Relaxed structures: W2Si3Ge

In W2Si3Ge, every W atom was replaced by Zr or Hf. Each began in the structure of W2Si3Ge, and the atoms and the lattice relaxed within its symmetry.

Zr2Si3Ge (Amm2), relaxed in r2SCAN (VASP):
{"group": "Amm2", "cell": {"a": 3.691, "b": 3.712, "c": 14.991}, "sites": [["Ge", "2a", 0, 0, 0.4465], ["Si", "2a", 0, 0, 0.7491], ["Si", "2b", 0.5, 0, 0.2496], ["Si", "2b", 0.5, 0, 0.5562], ["Zr", "2a", 0, 0, 0.1071], ["Zr", "2b", 0.5, 0, 0.8915]]}

Zr2Si3Ge (Amm2), relaxed in PBEsol (VASP):
{"group": "Amm2", "cell": {"a": 3.683, "b": 3.7, "c": 14.69}, "sites": [["Ge", "2a", 0, 0, 0.4443], ["Si", "2a", 0, 0, 0.7491], ["Si", "2b", 0.5, 0, 0.2494], ["Si", "2b", 0.5, 0, 0.5586], ["Zr", "2a", 0, 0, 0.1057], ["Zr", "2b", 0.5, 0, 0.8929]]}

Hf2Si3Ge (Amm2), relaxed in PBEsol (VASP):
{"group": "Amm2", "cell": {"a": 3.66, "b": 3.677, "c": 14.502}, "sites": [["Ge", "2a", 0, 0, 0.4431], ["Hf", "2a", 0, 0, 0.1059], ["Hf", "2b", 0.5, 0, 0.8927], ["Si", "2a", 0, 0, 0.749], ["Si", "2b", 0.5, 0, 0.2494], ["Si", "2b", 0.5, 0, 0.5599]]}

Zr2Si3Ge (Amm2), held on the lattice of W2Si3Ge, relaxed in r2SCAN (VASP):
{"group": "Amm2", "cell": {"a": 4.211, "b": 3.243, "c": 12.39}, "sites": [["Ge", "2a", 0, 0, 0.5827], ["Si", "2a", 0, 0, 0.2422], ["Si", "2b", 0.5, 0, 0.4131], ["Si", "2b", 0.5, 0, 0.7614], ["Zr", "2a", 0, 0, 0.9054], ["Zr", "2b", 0.5, 0, 0.0952]]}

Zr2Si3Ge (Amm2), held on the lattice of W2Si3Ge, relaxed in PBEsol (VASP):
{"group": "Amm2", "cell": {"a": 4.217, "b": 3.224, "c": 12.376}, "sites": [["Ge", "2b", 0.5, 0, 0.418], ["Si", "2a", 0, 0, 0.2384], ["Si", "2a", 0, 0, 0.5854], ["Si", "2b", 0.5, 0, 0.7586], ["Zr", "2a", 0, 0, 0.9051], ["Zr", "2b", 0.5, 0, 0.0947]]}
